Trigonal Ce2ScLuO6 from first principles

Ce2ScLuO6 was derived from La2YLuO6 (P3m1; itself made from La2O3 by substitution) by replacing Y by Sc, then replacing La by Ce.

We optimised the atoms and lattice with plane-wave PBE in VASP, keeping the symmetry. For comparison we relaxed it with the machine-learned potential SevenNet-l3i5.

Computing times, on virtual CPUs of a shared server
Method | k-points | One run
PBE (VASP) | 8×8×2 | 4.2 min on 6 CPUs
HSEsol (VASP) | 4×4×1 | 6.2 min on 6 CPUs
SevenNet-l3i5 | n/a | under 1 s on 1 CPU
One run is the wall time to compute the 10-atom cell from scratch, at fixed geometry with those k-points, plus any analysis of its bands, orbitals and charges, which differs between methods.

A machine-learned potential finds that this structure, once disturbed, distorts and gains at least 48 meV per atom. PBE often misses the gap of magnetic compounds like this one. PBE: Without U the 4f levels lie too near the Fermi level. The spins were started parallel, and another order may lie lower.

The crystal is trigonal (P3m1). Its primitive cell in JSON:
{"lattice_angstrom": [[0.0, 1.8498, -3.2039], [0.0, 1.8498, 3.2039], [11.8549, 0.0, 0.0]], "species": ["O", "O", "O", "O", "O", "O", "Sc", "Ce", "Ce", "Lu"], "fractional": [[0.6667, 0.3333, 0.1649], [0.3333, 0.6667, 0.3193], [0.0, 0.0, 0.9945], [0.6667, 0.3333, 0.6584], [0.3333, 0.6667, 0.8083], [0.0, 0.0, 0.5018], [0.3333, 0.6667, 0.637], [0.6667, 0.3333, 0.3971], [0.6667, 0.3333, 0.8839], [0.3333, 0.6667, 0.1347]]}

Property | PBE | SevenNet-l3i5
Formation energy (eV/atom) | −3.322 | −3.353
Spin moment per atom (μB) | 0.20 | n/a
Volume per atom (Å³) | 14.05 | 14.00

It has no band gap in PBE. PBE in the program GPAW has no result, as it didn't converge within the allowed steps.

At 0 K, SevenNet-l3i5 finds it unstable against strain.